Relaxed structures: PdNiGe2

Hydrostatic pressure was applied to PdNiGe2. The atoms and the lattice relaxed at each pressure.

PdNiGe2 (P21/m), relaxed in BEEF-vdW (VASP):
{"group": "P2_1/m", "cell": {"a": 5.668, "b": 3.545, "c": 6.161, "beta": 90.32}, "sites": [["Ge", "2e", 0.2103, 0.75, 0.5788], ["Ge", "2e", 0.3298, 0.25, 0.085], ["Ni", "2e", 0.493, 0.25, 0.6913], ["Pd", "2e", 0.002, 0.75, 0.1945]]}

PdNiGe2 (P21/m), at 3 GPa, relaxed in r2SCAN (our DFT code):
{"group": "P2_1/m", "cell": {"a": 5.514, "b": 3.492, "c": 6.006, "beta": 90.25}, "sites": [["Ge", "2e", 0.2096, 0.75, 0.5798], ["Ge", "2e", 0.3307, 0.25, 0.0853], ["Ni", "2e", 0.493, 0.25, 0.6918], ["Pd", "2e", 0.0025, 0.75, 0.1948]]}

PdNiGe2 (P21/m), at 3 GPa, relaxed in PBEsol (our DFT code):
{"group": "P2_1/m", "cell": {"a": 5.493, "b": 3.483, "c": 5.946, "beta": 90.3}, "sites": [["Ge", "2e", 0.2067, 0.75, 0.5814], ["Ge", "2e", 0.3313, 0.25, 0.0878], ["Ni", "2e", 0.4914, 0.25, 0.6887], ["Pd", "2e", 0.0043, 0.75, 0.1922]]}

PdNiGe2 (P21/m), at 3 GPa, relaxed in BEEF-vdW (VASP):
{"group": "P2_1/m", "cell": {"a": 5.632, "b": 3.512, "c": 6.108, "beta": 90.35}, "sites": [["Ge", "2e", 0.2085, 0.75, 0.5784], ["Ge", "2e", 0.3313, 0.25, 0.085], ["Ni", "2e", 0.4919, 0.25, 0.6898], ["Pd", "2e", 0.0031, 0.75, 0.1935]]}

PdNiGe2 (P21/m), at 3 GPa, relaxed in HSE06 (our DFT code):
{"group": "P2_1/m", "cell": {"a": 5.607, "b": 3.418, "c": 5.987, "beta": 90.43}, "sites": [["Ge", "2e", 0.209, 0.75, 0.5775], ["Ge", "2e", 0.328, 0.25, 0.085], ["Ni", "2e", 0.4933, 0.25, 0.6893], ["Pd", "2e", 0.002, 0.75, 0.1942]]}

PdNiGe2 (P21/m), at 6 GPa, relaxed in r2SCAN (our DFT code):
{"group": "P2_1/m", "cell": {"a": 5.488, "b": 3.469, "c": 5.966, "beta": 90.27}, "sites": [["Ge", "2e", 0.2084, 0.75, 0.5797], ["Ge", "2e", 0.3318, 0.25, 0.0854], ["Ni", "2e", 0.4922, 0.25, 0.6906], ["Pd", "2e", 0.0033, 0.75, 0.194]]}

PdNiGe2 (P21/m), at 6 GPa, relaxed in PBEsol (our DFT code):
{"group": "P2_1/m", "cell": {"a": 5.468, "b": 3.463, "c": 5.907, "beta": 90.32}, "sites": [["Ge", "2e", 0.2057, 0.75, 0.5814], ["Ge", "2e", 0.3324, 0.25, 0.0879], ["Ni", "2e", 0.4907, 0.25, 0.6878], ["Pd", "2e", 0.0051, 0.75, 0.1916]]}

PdNiGe2 (P21/m), at 6 GPa, relaxed in BEEF-vdW (VASP):
{"group": "P2_1/m", "cell": {"a": 5.591, "b": 3.494, "c": 6.052, "beta": 90.37}, "sites": [["Ge", "2e", 0.2072, 0.75, 0.5789], ["Ge", "2e", 0.3327, 0.25, 0.0855], ["Ni", "2e", 0.4909, 0.25, 0.6886], ["Pd", "2e", 0.0043, 0.75, 0.1927]]}

PdNiGe2 (P21/m), at 6 GPa, relaxed in HSE06 (our DFT code):
{"group": "P2_1/m", "cell": {"a": 5.576, "b": 3.397, "c": 5.949, "beta": 90.44}, "sites": [["Ge", "2e", 0.208, 0.75, 0.5774], ["Ge", "2e", 0.3292, 0.25, 0.085], ["Ni", "2e", 0.4925, 0.25, 0.6885], ["Pd", "2e", 0.0028, 0.75, 0.1936]]}

PdNiGe2 (P21/m), at 12 GPa, relaxed in r2SCAN (our DFT code):
{"group": "P2_1/m", "cell": {"a": 5.439, "b": 3.429, "c": 5.896, "beta": 90.31}, "sites": [["Ge", "2e", 0.2064, 0.75, 0.5796], ["Ge", "2e", 0.3337, 0.25, 0.0857], ["Ni", "2e", 0.4909, 0.25, 0.6887], ["Pd", "2e", 0.0047, 0.75, 0.1927]]}

PdNiGe2 (P21/m), at 12 GPa, relaxed in PBEsol (our DFT code):
{"group": "P2_1/m", "cell": {"a": 5.42, "b": 3.426, "c": 5.84, "beta": 90.35}, "sites": [["Ge", "2e", 0.204, 0.75, 0.5814], ["Ge", "2e", 0.3342, 0.25, 0.0881], ["Ni", "2e", 0.4895, 0.25, 0.6861], ["Pd", "2e", 0.0064, 0.75, 0.1906]]}

PdNiGe2 (P21/m), at 12 GPa, relaxed in BEEF-vdW (VASP):
{"group": "P2_1/m", "cell": {"a": 5.528, "b": 3.454, "c": 5.965, "beta": 90.41}, "sites": [["Ge", "2e", 0.2049, 0.75, 0.5793], ["Ge", "2e", 0.3349, 0.25, 0.0859], ["Ni", "2e", 0.4895, 0.25, 0.6865], ["Pd", "2e", 0.006, 0.75, 0.1913]]}

PdNiGe2 (P21/m), at 12 GPa, relaxed in HSE06 (our DFT code):
{"group": "P2_1/m", "cell": {"a": 5.503, "b": 3.388, "c": 5.857, "beta": 90.44}, "sites": [["Ge", "2e", 0.2064, 0.75, 0.579], ["Ge", "2e", 0.3317, 0.25, 0.0864], ["Ni", "2e", 0.4909, 0.25, 0.6867], ["Pd", "2e", 0.0046, 0.75, 0.1924]]}
